Relaxed structures: Ti4C3

The amount of Pb in strained Ti4C3 was varied, by putting it in place of one Ti atom (site 1 of 2) in cells of 28 and 7 atoms. In each cell the atoms and the lattice normal to the strained plane relaxed.

Ti4C3 (C2/m), under +3% of biaxial strain in the (10-10) plane, relaxed in PBE (Quantum ESPRESSO):
{"group": "C2/m", "cell": {"a": 5.97, "b": 3.623, "c": 8.53, "beta": 102.89}, "sites": [["C", "2a", 0, 0, 0], ["C", "4i", 0.2136, 0, 0.6364], ["Ti", "4i", 0.1328, 0, 0.378], ["Ti", "4i", 0.2027, 0.5, 0.1123]]}

Pb substituting for Ti (site 1 of 2) in Ti4C3 (C2/m), under +3% of biaxial strain in the (10-10) plane, 6.25% Pb, relaxed in PBEsol (VASP):
28
Lattice="0.0273 3.6229 -5.9686 -0.0273 3.6229 5.9686 8.333 0 -4.0165" pbc="T T T"
C 0.402 3.623 -5.982
Ti 3.059 3.623 -6.015
C 5.281 3.623 -6.012
Ti 7.368 3.623 -6.017
C 3.05 3.623 -3.963
Ti 5.199 3.623 -4.014
C 8.225 3.623 -3.997
Ti 0.971 3.623 -3.907
Ti 7.41 1.733 -3.062
Ti 7.41 5.513 -3.062
Ti 3.211 1.809 -3.035
Ti 3.211 5.437 -3.035
C 5.288 1.96 -2.934
C 5.288 5.286 -2.934
C 3.027 1.821 -1.004
Ti 5.182 1.784 -0.959
C 8.228 1.823 -1.041
Ti 0.947 1.868 -1.022
Ti 0.947 5.378 -1.022
C 3.027 5.425 -1.004
C 8.228 5.423 -1.041
Ti 5.182 5.462 -0.959
C 5.283 3.623 -0.205
Ti 3.196 3.623 -0.052
Ti 7.4 3.623 0.046
Ti 0.819 3.623 1.991
C 2.808 3.623 1.978
Pb 5.345 3.623 2.015

Pb substituting for Ti (site 1 of 2) in Ti4C3 (C2/m), under +3% of biaxial strain in the (10-10) plane, 25% Pb, relaxed in PBEsol (VASP):
7
Lattice="0.0009 -1.8115 -3.1264 0.0009 1.8115 -3.1264 8.3139 0 2.0795" pbc="T T T"
Ti 0.837 0 -4.169
C 2.779 0 -4.17
Pb 5.569 0 -4.168
C 0.228 0 -0.002
Ti 3.008 0 -0.003
C 5.066 0 -0.003
Ti 7.46 0 -0.005
